Monoclinic TiMo2WGe8 from first principles

TiMo2WGe8 was derived from TiMo3Ge8 (Pm; itself made from MoGe2 by substitution) by replacing 33.3% of the Mo by W in an ordered pattern.

PBEsol: plane-wave DFT (Quantum ESPRESSO), gave the structure
PET-MAD-S 1.6: machine-learned potential, relaxed for itself

Computing times, on virtual CPUs of a shared server
Method | k-points | One run
PBEsol (Quantum ESPRESSO) | 5×10×4 | 8.3 min on 16 CPUs
r2SCAN (VASP) | 5×10×4 | not given
PET-MAD-S 1.6 | n/a | under 1 s on 1 CPU
One run is the wall time to compute the 12-atom cell from scratch, at fixed geometry with those k-points, plus any analysis of its bands, orbitals and charges, which differs between methods.

The density of states is a broadened average over interpolated bands, and can be 20% or more from the value at the Fermi level itself.

Method | Formation energy (eV/atom) | Volume per atom (Å³) | Bulk modulus (GPa) | Density of states within 0.4 eV of E_F (states/eV per atom)
PBEsol | −0.224 | 15.69 | n/a | 0.35
PET-MAD-S 1.6 | −0.132 | 15.80 | 145 | n/a

It has no band gap in PBEsol.

At 0 K, PET-MAD-S 1.6 finds no imaginary vibration in a supercell of 24 atoms.

The crystal is monoclinic (Pm). Its primitive cell in POSCAR format:
TiMo2WGe8
1.0
6.3754 0.0003 0
0 0 -3.4166
-0.0075 8.6426 0
Ti Ge W Mo
1 8 1 2
Direct
0.2505 0 0.8275
0.9354 0 0.3686
0.063 0.5 0.6312
0.4347 0 0.1336
0.5716 0.5 0.8671
0.6323 0.5 0.4577
0.3623 0 0.5428
0.1338 0.5 0.0449
0.8681 0 0.957
0.7499 0.5 0.1718
0.7495 0 0.6696
0.249 0.5 0.3281